Computed properties of Ta2MoCo9 (R-3m)

The starting structure is that of TaCo3 (R-3m), with 1/3 of the Ta replaced by Mo in one ordered arrangement.

VASP relaxed the cell in PBEsol, with PBE PAW potentials (Co, Mo_sv, Ta_pv), a 450 eV cutoff, Gaussian smearing of 0.1 eV. That geometry also served for r2SCAN (VASP). A copy was also relaxed with the machine-learned potential PET-OMat-S.

Computing times, on virtual CPUs of a shared server
Method | k-points | One run
PBEsol (VASP) | 7×7×7 | 2.3 min on 2 CPUs
r2SCAN (VASP) | 7×7×7 | 5.8 min on 6 CPUs
PET-OMat-S | n/a | under 1 s on 1 CPU
One run is the wall time to compute the 12-atom cell from scratch, at fixed geometry with those k-points, plus any analysis of its bands, orbitals and charges, which differs between methods.

The density of states is a broadened average over interpolated bands, and can be 20% or more from the value at the Fermi level itself. The properties listed below are for a state with no moment on Co. The k-mesh alone can make changes of about 3% in the density of states, so its trend here is hardly resolved.

Property | PBEsol | PET-OMat-S | r2SCAN
Formation energy (eV/atom) | −0.222 | −0.184 | n/a
Volume per atom (Å³) | 11.36 | 11.83 | n/a
Bulk modulus (GPa) | n/a | 223 | n/a
Density of states within 0.4 eV of E_F (states/eV per atom) | 0.98 | n/a | 0.83

It has no band gap in PBEsol, and the states at the Fermi level are mainly Co d.

At 0 K, PET-OMat-S finds no imaginary vibration in a supercell of 48 atoms.

Trigonal, R-3m (No. 166, hexagonal axes), with a = 5.063 Å, c = 18.419 Å
Co 9e (0, 1/2, 0), 18h (0.1748, 0.3496, 0.1091)
Mo 3a (0, 0, 0)
Ta 6c (0, 0, 0.2183)